MgScIrRh (F-43m)

This crystal was modelled from MgTiIrRh (F-43m) by replacing Ti by Sc.

Our DFT code relaxed the cell in r2SCAN, with our DFT code's soft PAW datasets, plane waves to 500 eV, Gaussian smearing of 0.1 eV. A copy was also relaxed with the hybrid HSE06 (our DFT code).

Computing times, on virtual CPUs of a shared AMD EPYC server
Method | k-points | One run
r2SCAN (our DFT code) | 11×11×11 | 29 s on 1 CPU
TPSS (Quantum ESPRESSO) | 11×11×11 | not given
HSE06 (our DFT code) | 9×9×9 | 33 s on 4 CPUs
One run is the wall time to compute the 4-atom cell from scratch, at fixed geometry with those k-points, plus any analysis of its bands, orbitals and charges, which differs between methods.

The plasma energy is the unscreened one, from the bands' slopes on the Fermi surface, which was sampled on a fine grid of its own, and not on the k-mesh. It is not the plasmon's energy, which is shifted by transitions between bands. Among metals that have been measured, Drude fits to optical data mostly come within 10% of such values for simple and noble metals. They are up to about 40% lower for transition metals and their compounds, and lower still for strongly correlated ones. Spin-orbit coupling can matter with Ir: in tests on metals with 5d elements, it lowered the plasma energy by 5% typically and 17% at most. The resistivity is only the part that phonons cause in a perfect, ordered crystal, by the Boltzmann equation with harmonic phonons and no thermal expansion. In tests, half of 74 compounds measured 1.1 to 2 times r2SCAN's value, or 1.2 to 2.1 times PBEsol's, in part from their defects. A quarter measured more, carbides often several times as much, and a few about a third less than was computed. Spin-orbit coupling is left out, and can matter with Ir: in tests with Ta, W, Re, Ir and Pt, leaving it out put the resistivity 4 to 36% low. HSE06 tends to make a metal's bands too wide and its moments too large, so a GGA is often nearer to measurement.

data_MgScIrRh
_symmetry_space_group_name_H-M 'F-43m'
_symmetry_Int_Tables_number 216
_cell_length_a 6.302
_cell_length_b 6.302
_cell_length_c 6.302
_cell_angle_alpha 90
_cell_angle_beta 90
_cell_angle_gamma 90
loop_
_atom_site_label
_atom_site_fract_x
_atom_site_fract_y
_atom_site_fract_z
Mg1 0 0 0
Sc1 0 0 0.5
Rh1 0.25 0.25 0.25
Ir1 0.25 0.25 0.75

Method | Formation energy (eV/atom) | Volume per atom (Å³) | Resistivity from phonons at 300 K (mean over directions), in μΩ cm | Drude plasma energy (mean over directions), in eV
r2SCAN | −0.813 | 15.64 | 3.85 | 6.66
HSE06 | −0.927 | 15.58 | n/a | n/a

It has no band gap in r2SCAN. It has none in HSE06 either. Local-orbital rev-vdW-DF2 in the program CP2K has no result, as it failed a test of convergence.

At 0 K, r2SCAN finds no imaginary vibration in a supercell of 256 atoms.